Crystal record: Zr5SnSi2 (I4/mcm)

This crystal was derived from Ti5GeSi2 (I4/mcm) by replacing Ge by Sn, then replacing Ti by Zr.

Structure relaxed by r2SCAN in the program VASP. Relaxed separately: PBEsol (VASP) and the machine-learned potential PET-OMat-S.

Computing times, on virtual CPUs of a shared Intel Xeon server
Method | k-points | One run
r2SCAN (VASP) | 6×6×6 | not given
r2SCAN (GPAW) | 6×6×6 | 33 min on 8 CPUs
PBEsol (VASP) | 6×6×6 | not given
PET-OMat-S | n/a | under 1 s on 1 CPU
One run is the wall time to compute the 16-atom cell from scratch, at fixed geometry with those k-points, plus any analysis of its bands, orbitals and charges, which differs between methods.

The density of states is a broadened average over interpolated bands, and can be 20% or more from the value at the Fermi level itself.

The crystal is tetragonal, I4/mcm (No. 140), with a = 7.116 Å, c = 12.864 Å. Its sites are Si 8h (0.128, 0.372, 0); Zr 4c (0, 0, 0), 16l (0.335, 0.165, 0.1407); Sn 4a (0, 0, 1/4).

Formation energy (eV/atom): r2SCAN gives −0.802, PBEsol gives −0.821, PET-OMat-S gives −0.756
Volume per atom (Å³): r2SCAN gives 20.35, PBEsol gives 19.79, PET-OMat-S gives 20.47
Bulk modulus (GPa): PET-OMat-S gives 108
Density of states within 0.4 eV of E_F (states/eV per atom): r2SCAN gives 0.94, PBEsol gives 0.96

It has no band gap in r2SCAN, and the states at the Fermi level are mainly Zr d.

At 0 K, PET-OMat-S finds no imaginary vibration at the zone centre.